Relaxed structures: MnSb

Films of MnSb with (10-10) faces were cut to different thicknesses. Each has the bulk's composition, and bare surfaces. The in-plane lattice was held at the bulk's, and all atoms relaxed.

The (10-10) surface of MnSb (P63/mmc), 3.5 Å film, spin-polarized, relaxed in PBE (VASP):
4
Lattice="4.0912 0 0 0 5.5972 0 0 0 15.3647" pbc="T T F"
Sb 0 1.399 6.651
Mn 2.046 0 7.682
Mn 2.046 2.799 7.682
Sb 0 4.198 8.714

The (10-10) surface of MnSb (P63/mmc), 7.1 Å film, spin-polarized, relaxed in PBE (VASP):
8
Lattice="4.0912 0 0 0 5.5972 0 0 0 18.9117" pbc="T T F"
Sb 0 1.399 6.494
Mn 2.046 0.061 7.707
Mn 2.046 2.737 7.707
Sb 0 4.198 8.745
Sb 2.046 1.399 10.167
Mn 0 2.86 11.205
Mn 0 5.536 11.205
Sb 2.046 4.198 12.418

The (10-10) surface of MnSb (P63/mmc), 10.6 Å film, spin-polarized, relaxed in PBE (VASP):
12
Lattice="4.0912 0 0 0 5.5972 0 0 0 22.4587" pbc="T T F"
Sb 0 1.399 6.509
Mn 2.046 0.05 7.707
Mn 2.046 2.748 7.707
Sb 0 4.198 8.81
Sb 2.046 1.399 10.102
Mn 0 0 11.229
Mn 0 2.799 11.229
Sb 2.046 4.198 12.357
Sb 0 1.399 13.649
Mn 2.046 2.849 14.752
Mn 2.046 5.547 14.752
Sb 0 4.198 15.949

The (10-10) surface of MnSb (P63/mmc), 14.2 Å film, spin-polarized, relaxed in PBE (VASP):
16
Lattice="4.0912 0 0 0 5.5972 0 0 0 26.0057" pbc="T T F"
Sb 0 1.399 6.508
Mn 2.046 0.052 7.713
Mn 2.046 2.746 7.713
Sb 0 4.198 8.815
Sb 2.046 1.399 10.102
Mn 0 2.806 11.23
Mn 0 5.589 11.23
Sb 2.046 4.198 12.407
Sb 0 1.399 13.599
Mn 2.046 0.008 14.775
Mn 2.046 2.791 14.775
Sb 0 4.198 15.904
Sb 2.046 1.399 17.191
Mn 0 2.851 18.292
Mn 0 5.545 18.292
Sb 2.046 4.198 19.498
